Mo8CuAg (P-1)

This crystal was modelled from Mo4Ag (I4/m; itself made from Mo by substitution) by replacing 50% of the Ag by Cu in an ordered pattern.

Method
Structure relaxed by r2SCAN in a DFT program. Relaxed separately: the hybrid HSE06, PBEsol and the machine-learned potential PET-OMAD-S.

Computing times, on virtual CPUs of a shared Intel Xeon server
Method | k-points | One run
r2SCAN | 7×7×6 | 4.3 min on 2 CPUs
PBEsol | 7×7×6 | 3.8 min on 1 CPU
r2SCAN+SOC | 7×7×6 | 4.3 min on 6 CPUs
HSE06 | 7×7×6 | 4.7 min on 12 CPUs
HISS | 7×7×6 | 2.7 min on 16 CPUs
PET-OMAD-S | n/a | under 1 s on 1 CPU
One run is the wall time to compute the 10-atom cell from scratch, at fixed geometry with those k-points, plus any analysis of its bands, orbitals and charges, which differs between methods.

HSE06 tends to make a metal's bands too wide and its moments too large, so a GGA is often nearer to measurement. The density of states is a broadened average over interpolated bands, and can be 20% or more from the value at the Fermi level itself.

Structure
Triclinic, P-1 (No. 2), with a = 5.174 Å, b = 5.177 Å, c = 6.395 Å, α = 72.0°, β = 72.0°, γ = 84.5°
Mo 2i (0.422, 0.803, 0.191), 2i (0.582, 0.199, 0.301), 2i (0.196, 0.422, 0.092), 2i (0.200, 0.417, 0.600)
Cu 1a (0, 0, 0)
Ag 1b (0, 0, 1/2)

Stability
At 0 K, r2SCAN finds no imaginary vibration at the zone centre. In r2SCAN it is unstable against its elements.

Properties
Property | Method and value
Formation energy (eV/atom) | r2SCAN gives 0.329, HSE06 gives 0.387, PBEsol gives 0.300, PET-OMAD-S gives 0.273
Volume per atom (Å³) | r2SCAN gives 15.50, HSE06 gives 15.33, PBEsol gives 15.19, PET-OMAD-S gives 15.17
Bulk modulus (GPa) | PBEsol gives 241, PET-OMAD-S gives 228
Density of states within 0.4 eV of E_F (states/eV per atom) | r2SCAN gives 0.85, HSE06 gives 0.68, PBEsol gives 0.89
Shear modulus (GPa) | PBEsol gives 73, PET-OMAD-S gives 72
Debye temperature from elasticity (K) | PBEsol gives 360, PET-OMAD-S gives 358

It has no band gap in r2SCAN, and the states at the Fermi level are mainly Mo d. It has none in HSE06 or HISS either. The force field EAM disagrees on the shear modulus, giving 99 GPa.